Monoclinic Ca2Mg10AlGa3 from first principles

Ca2Mg10AlGa3 was derived from CaMg5Ga2 (Immm) by replacing 25% of the Ga by Al in an ordered pattern.

Method
We optimised the atoms and lattice with plane-wave PBEsol, keeping the symmetry. For comparison we relaxed it with the hybrid HSE06 and the machine-learned potential PET-OMat-S.

Computing times, on virtual CPUs of a shared AMD EPYC server
Method | k-points | One run
PBEsol | 5×5×4 | 1.9 min on 1 CPU
r2SCAN | 5×5×4 | 1.9 min on 1 CPU
HSE06 | 5×5×4 | 86 s on 8 CPUs
HSE03 | 5×5×4 | 79 s on 8 CPUs
PET-OMat-S | n/a | under 1 s on 1 CPU
One run is the wall time to compute the 16-atom cell from scratch, at fixed geometry with those k-points, plus any analysis of its bands, orbitals and charges, which differs between methods.

HSE06 tends to make a metal's bands too wide and its moments too large, so a GGA is often nearer to measurement. The density of states is a broadened average over interpolated bands, and can be 20% or more from the value at the Fermi level itself.

Structure
The crystal is monoclinic (C2). Its primitive cell in POSCAR format:
Ca2Mg10AlGa3
1.0
-2.0605 4.2195 -5.2656
2.0605 -4.2195 -5.2656
-8.2354 0.0032 0
Mg Ca Al Ga
10 2 1 3
Direct
0.499 0.499 0.75
0.4999 0.4999 0.25
0.8416 0.4614 0.9071
0.8412 0.4618 0.403
0.1621 0.5305 0.5919
0.1585 0.5354 0.0945
0.4614 0.8416 0.5929
0.4618 0.8412 0.097
0.5305 0.1621 0.9081
0.5354 0.1585 0.4055
0.0042 0.002 0.0022
0.002 0.0042 0.4978
0.7692 0.7692 0.75
0.7685 0.7685 0.25
0.232 0.232 0.75
0.2328 0.2328 0.25

Properties
Formation energy (eV/atom): PBEsol gives −0.151, HSE06 gives −0.156, PET-OMat-S gives −0.152
Volume per atom (Å³): PBEsol gives 22.87, HSE06 gives 23.47, PET-OMat-S gives 23.40
Bulk modulus (GPa): PET-OMat-S gives 38
Density of states within 0.4 eV of E_F (states/eV per atom): PBEsol gives 0.39, HSE06 gives 0.31

It has no band gap in PBEsol. It has none in HSE06 or HSE03 either.

Stability
At 0 K, PET-OMat-S finds no imaginary vibration at the zone centre.